Relaxed structures: Hf2TiMoN2

Films of Hf2TiMoN2 with (010) faces were cut to different thicknesses. Each has the bulk's composition, and bare surfaces. Indices refer to the conventional cell of the ordered crystal (Amm2). The in-plane lattice was held at the bulk's, and all atoms relaxed.

Hf2TiMoN2 (Amm2), relaxed in r2SCAN+D3(BJ)-ATM+SOC:
{"group": "Amm2", "cell": {"a": 3.15, "b": 7.464, "c": 6.948}, "sites": [["Hf", "4e", 0.5, 0.2107, 0.001], ["Mo", "2a", 0, 0, 0.2953], ["N", "2a", 0, 0, 0.9936], ["N", "2b", 0.5, 0, 0.5075], ["Ti", "2a", 0, 0, 0.7016]]}

The (010) surface of Hf2TiMoN2 (Amm2), 3.7 Å film, relaxed in r2SCAN:
6
Lattice="6.9616 0 0 0 3.1591 0 0 0 16.14" pbc="T T F"
Hf 3.433 1.58 6.619
Mo 1.413 0 8.07
N 3.518 0 8.07
Ti 5.623 0 8.07
N 6.945 1.58 8.07
Hf 3.433 1.58 9.522

The (010) surface of Hf2TiMoN2 (Amm2), 3.7 Å film, relaxed in PBEsol:
6
Lattice="6.9128 0 0 0 3.1278 0 0 0 16.14" pbc="T T F"
Hf 3.402 1.564 6.617
Mo 1.399 0 8.07
N 3.498 0 8.07
Ti 5.588 0 8.07
N 6.907 1.564 8.07
Hf 3.402 1.564 9.523

The (010) surface of Hf2TiMoN2 (Amm2), 3.7 Å film, relaxed in r2SCAN+D3(BJ)-ATM+SOC:
6
Lattice="6.9483 0 0 0 3.1498 0 0 0 16.14" pbc="T T F"
Hf 3.424 1.575 6.618
Mo 1.411 0 8.07
N 3.514 0 8.07
Ti 5.613 0 8.07
N 6.932 1.575 8.07
Hf 3.424 1.575 9.522

The (010) surface of Hf2TiMoN2 (Amm2), 7.5 Å film, relaxed in r2SCAN:
12
Lattice="6.9616 0 0 0 3.1591 0 0 0 19.8753" pbc="T T F"
Hf 3.242 1.58 6.718
Ti 5.65 0 7.825
N 6.951 1.58 7.869
N 3.551 0 8.126
Mo 1.412 0 8.216
Hf 3.559 1.58 9.715
Hf 0.078 1.58 10.16
N 0.07 0 11.75
Mo 4.893 0 11.659
N 3.47 1.58 12.006
Ti 2.17 0 12.05
Hf 6.722 1.58 13.157

The (010) surface of Hf2TiMoN2 (Amm2), 7.5 Å film, relaxed in PBEsol:
12
Lattice="6.9128 0 0 0 3.1278 0 0 0 19.8753" pbc="T T F"
Hf 3.254 1.564 6.704
Ti 5.6 0 7.845
N 0.003 1.564 7.88
N 3.511 0 8.13
Mo 1.393 0 8.211
Hf 3.522 1.564 9.695
Hf 0.066 1.564 10.18
N 0.054 0 11.746
Mo 4.849 0 11.664
Ti 2.143 0 12.03
N 3.459 1.564 11.995
Hf 6.71 1.564 13.171

The (010) surface of Hf2TiMoN2 (Amm2), 7.5 Å film, relaxed in r2SCAN+D3(BJ)-ATM+SOC:
12
Lattice="6.9483 0 0 0 3.1498 0 0 0 19.8753" pbc="T T F"
Hf 3.24 1.575 6.717
Ti 5.636 0 7.835
N 6.937 1.575 7.876
N 3.545 0 8.129
Mo 1.411 0 8.219
Hf 3.55 1.575 9.715
Hf 0.076 1.575 10.16
N 0.071 0 11.746
Mo 4.886 0 11.656
Ti 2.162 0 12.04
N 3.463 1.575 12
Hf 6.715 1.575 13.158

The (010) surface of Hf2TiMoN2 (Amm2), 11.2 Å film, relaxed in r2SCAN:
18
Lattice="6.9616 0 0 0 3.1591 0 0 0 23.6105" pbc="T T F"
Hf 3.128 1.58 6.691
Ti 5.71 0 7.783
N 0.05 1.58 7.874
N 3.607 0 8.064
Mo 1.434 0 8.333
Hf 3.656 1.58 9.65
Hf 6.875 1.58 10.195
Ti 2.052 0 11.805
Mo 4.859 0 11.805
N 6.937 0 11.805
N 3.367 1.58 11.805
Hf 6.875 1.58 13.415
Hf 3.656 1.58 13.961
Mo 1.434 0 15.278
N 3.607 0 15.547
N 0.05 1.58 15.737
Ti 5.71 0 15.828
Hf 3.128 1.58 16.919

The (010) surface of Hf2TiMoN2 (Amm2), 11.2 Å film, relaxed in PBEsol:
18
Lattice="6.9128 0 0 0 3.1278 0 0 0 23.6105" pbc="T T F"
Hf 3.14 1.564 6.69
Ti 5.659 0 7.79
N 0.062 1.564 7.888
N 3.565 0 8.079
Mo 1.415 0 8.337
Hf 3.628 1.564 9.64
Hf 6.819 1.564 10.206
Ti 2.035 0 11.805
Mo 4.818 0 11.805
N 6.885 0 11.805
N 3.358 1.564 11.805
Hf 6.819 1.564 13.405
Hf 3.628 1.564 13.971
Mo 1.415 0 15.273
N 3.565 0 15.532
N 0.062 1.564 15.722
Ti 5.659 0 15.821
Hf 3.14 1.564 16.92

The (010) surface of Hf2TiMoN2 (Amm2), 11.2 Å film, relaxed in r2SCAN+D3(BJ)-ATM+SOC:
18
Lattice="6.9483 0 0 0 3.1498 0 0 0 23.6105" pbc="T T F"
Hf 3.129 1.575 6.699
Ti 5.694 0 7.797
N 0.049 1.575 7.884
N 3.599 0 8.075
Mo 1.431 0 8.341
Hf 3.646 1.575 9.656
Hf 6.861 1.575 10.2
Ti 2.047 0 11.805
Mo 4.854 0 11.805
N 6.93 0 11.805
N 3.36 1.575 11.805
Hf 6.861 1.575 13.41
Hf 3.646 1.575 13.955
Mo 1.431 0 15.269
N 3.599 0 15.536
N 0.049 1.575 15.726
Ti 5.694 0 15.814
Hf 3.129 1.575 16.911

The (010) surface of Hf2TiMoN2 (Amm2), 14.9 Å film, relaxed in r2SCAN:
24
Lattice="6.9616 0 0 0 3.1591 0 0 0 27.3458" pbc="T T F"
Hf 3.134 1.58 6.702
Ti 5.736 0 7.757
N 0.084 1.58 7.86
N 3.632 0 8.072
Mo 1.452 0 8.35
Hf 3.705 1.58 9.655
Hf 6.825 1.58 10.185
Ti 2.048 0 11.724
N 6.957 0 11.784
N 3.369 1.58 11.809
Mo 4.862 0 11.9
Hf 6.927 1.58 13.367
Hf 3.446 1.58 13.979
Mo 1.381 0 15.446
N 6.85 1.58 15.537
N 3.476 0 15.562
Ti 5.529 0 15.622
Hf 3.344 1.58 17.161
Hf 0.224 1.58 17.69
Mo 4.933 0 18.996
N 0.151 0 19.274
N 3.565 1.58 19.486
Ti 2.256 0 19.589
Hf 6.615 1.58 20.644

The (010) surface of Hf2TiMoN2 (Amm2), 14.9 Å film, relaxed in PBEsol:
24
Lattice="6.9128 0 0 0 3.1278 0 0 0 27.3458" pbc="T T F"
Hf 3.149 1.564 6.708
Ti 5.688 0 7.764
N 0.095 1.564 7.884
N 3.594 0 8.094
Mo 1.436 0 8.361
Hf 3.679 1.564 9.652
Hf 6.771 1.564 10.201
Ti 2.03 0 11.723
N 6.898 0 11.785
N 3.357 1.564 11.811
Mo 4.819 0 11.909
Hf 6.874 1.564 13.361
Hf 3.418 1.564 13.985
Mo 1.362 0 15.436
N 6.813 1.564 15.535
N 3.441 0 15.561
Ti 5.486 0 15.623
Hf 3.314 1.564 17.144
Hf 0.223 1.564 17.693
Mo 4.893 0 18.984
N 0.138 0 19.252
N 3.551 1.564 19.462
Ti 2.232 0 19.582
Hf 6.605 1.564 20.638

The (010) surface of Hf2TiMoN2 (Amm2), 14.9 Å film, relaxed in r2SCAN+D3(BJ)-ATM+SOC:
24
Lattice="6.9483 0 0 0 3.1498 0 0 0 27.3458" pbc="T T F"
Hf 3.136 1.575 6.716
Ti 5.722 0 7.772
N 0.084 1.575 7.877
N 3.625 0 8.088
Mo 1.45 0 8.364
Hf 3.696 1.575 9.666
Hf 6.812 1.575 10.195
Ti 2.042 0 11.729
N 6.943 0 11.788
N 3.362 1.575 11.814
Mo 4.853 0 11.905
Hf 6.912 1.575 13.366
Hf 3.437 1.575 13.979
Mo 1.379 0 15.441
N 6.836 1.575 15.531
N 3.469 0 15.558
Ti 5.517 0 15.617
Hf 3.338 1.575 17.151
Hf 0.222 1.575 17.679
Mo 4.925 0 18.982
N 0.151 0 19.257
N 3.558 1.575 19.469
Ti 2.248 0 19.573
Hf 6.61 1.575 20.63
